Relaxed structures: Mg2InAl3O8

One point defect at a time was put into Mg2InAl3O8: O vacancy (next to 1 Al); Mg vacancy. The perfect cell has 28 atoms. Its lattice was held, and the atoms relaxed.

Mg2InAl3O8 (C2/m), relaxed in r2SCAN (VASP):
{"group": "C2/m", "cell": {"a": 10.089, "b": 5.774, "c": 5.926, "beta": 125.26}, "sites": [["Al", "2d", 0, 0.5, 0.5], ["Al", "4i", 0.1311, 0, 0.3898], ["In", "2b", 0, 0.5, 0], ["Mg", "4e", 0.25, 0.25, 0], ["O", "4i", 0.2393, 0.5, 0.7331], ["O", "4i", 0.246, 0, 0.7559], ["O", "8j", 0.0012, 0.2557, 0.2728]]}

Mg2InAl3O8 (C2/m), relaxed in PBEsol (VASP):
{"group": "C2/m", "cell": {"a": 10.107, "b": 5.788, "c": 5.94, "beta": 125.24}, "sites": [["Al", "2d", 0, 0.5, 0.5], ["Al", "4i", 0.1318, 0, 0.3899], ["In", "2b", 0, 0.5, 0], ["Mg", "4e", 0.25, 0.25, 0], ["O", "4i", 0.2388, 0.5, 0.7333], ["O", "4i", 0.2463, 0, 0.7565], ["O", "8j", 0.0013, 0.2557, 0.2727]]}

A neutral O vacancy (next to 1 Al) in Mg2InAl3O8 (C2/m), 28-atom cell, relaxed in r2SCAN (VASP):
27
Lattice="0 -5.7743 0 -5.0442 2.8872 0.0172 -3.2785 0 -9.6668" pbc="T T T"
In -7.983 0 -9.319
O -6.659 -2.887 -8.408
O -4.295 -4.323 -8.342
O -4.295 -1.451 -8.342
Al -3.347 0 -7.784
Al -5.088 -2.887 -7.273
Al -6.778 0 -6.681
O -5.846 -1.468 -6.16
O -5.846 1.468 -6.16
O -3.457 -2.887 -6.126
O -3.399 0 -6.011
Mg -4.19 -1.444 -4.827
In -1.672 0 -4.807
Mg -4.19 1.444 -4.827
O -4.972 -2.887 -3.642
O -4.949 0 -3.556
O -2.56 -4.345 -3.504
O -2.56 -1.429 -3.504
Al -1.606 -2.887 -2.92
Al -3.392 0 -2.394
Al -5.013 -2.887 -1.859
O -4.087 -1.423 -1.304
O -1.706 0 -1.296
O -4.087 1.423 -1.304
O -1.498 -2.887 -1.158
Mg -2.406 -4.263 -0.139
Mg -2.406 -1.512 -0.139

A neutral O vacancy (next to 1 Al) in Mg2InAl3O8 (C2/m), 28-atom cell, relaxed in PBEsol (VASP):
27
Lattice="0 -5.788 0 -5.0533 2.894 0.0169 -3.285 0 -9.6923" pbc="T T T"
In -8.011 0 -9.354
O -4.304 -4.336 -8.363
O -6.665 -2.894 -8.433
O -4.304 -1.452 -8.363
Al -3.344 0 -7.802
Al -5.093 -2.894 -7.289
Al -6.794 0 -6.71
O -5.857 -1.472 -6.178
O -5.857 1.472 -6.178
O -3.467 -2.894 -6.145
O -3.403 0 -6.022
Mg -4.197 -1.447 -4.84
In -1.675 0 -4.819
Mg -4.197 1.447 -4.84
O -4.98 -2.894 -3.656
O -4.953 0 -3.565
O -2.564 -4.356 -3.512
O -2.564 -1.432 -3.512
Al -1.604 -2.894 -2.925
Al -3.396 0 -2.401
Al -5.028 -2.894 -1.865
O -4.095 -1.428 -1.308
O -1.716 0 -1.299
O -4.095 1.428 -1.308
O -1.494 -2.894 -1.153
Mg -2.415 -4.275 -0.134
Mg -2.415 -1.513 -0.134

A neutral Mg vacancy in Mg2InAl3O8 (C2/m), 28-atom cell, spin-polarized, relaxed in r2SCAN (VASP):
27
Lattice="0 -5.7743 0 -5.0442 2.8872 0.0172 -3.2785 0 -9.6668" pbc="T T T"
O -6.655 -0.234 -8.362
O -4.247 -4.232 -8.315
O -6.699 -2.672 -8.261
O -4.188 -1.469 -8.333
Al -3.422 0.069 -7.753
Al -4.977 -2.896 -7.251
Al -6.704 -0.033 -6.613
O -5.801 1.473 -6.157
O -3.375 -2.892 -6.076
O -5.748 -1.48 -6.089
O -3.394 0.014 -5.99
Mg -4.161 -1.444 -4.825
In -1.639 0 -4.833
Mg -4.161 1.444 -4.825
O -4.929 -2.901 -3.659
O -2.575 -1.407 -3.561
O -4.948 0.005 -3.573
O -2.521 -4.36 -3.492
Al -1.619 -2.855 -3.036
Al -3.346 0.009 -2.399
Al -4.901 -2.956 -1.896
O -1.624 -0.215 -1.388
O -1.667 -2.653 -1.287
O -4.135 -1.418 -1.316
O -4.075 1.345 -1.335
In 0 -2.887 0
Mg -2.522 -1.444 0.009

A neutral Mg vacancy in Mg2InAl3O8 (C2/m), 28-atom cell, spin-polarized, relaxed in PBEsol (VASP):
27
Lattice="0 -5.788 0 -5.0533 2.894 0.0169 -3.285 0 -9.6923" pbc="T T T"
O -4.201 -1.48 -8.359
O -6.656 -0.178 -8.407
O -4.229 -4.255 -8.328
O -6.687 -2.714 -8.283
Al -3.389 0.042 -7.775
Al -5.007 -2.907 -7.277
Al -6.723 -0.028 -6.645
O -5.807 1.474 -6.166
O -3.389 -2.899 -6.101
O -5.764 -1.482 -6.111
O -3.397 0.006 -6.002
Mg -4.169 -1.447 -4.838
In -1.643 0 -4.846
Mg -4.169 1.447 -4.838
O -4.941 -2.9 -3.673
O -2.574 -1.412 -3.564
O -4.949 0.005 -3.574
O -2.532 -4.368 -3.509
Al -1.615 -2.866 -3.03
Al -3.332 0.013 -2.398
Al -4.949 -2.936 -1.901
O -1.651 -0.18 -1.392
O -1.682 -2.716 -1.269
O -4.137 -1.414 -1.316
O -4.109 1.361 -1.347
In 0 -2.894 0
Mg -2.527 -1.447 0.008
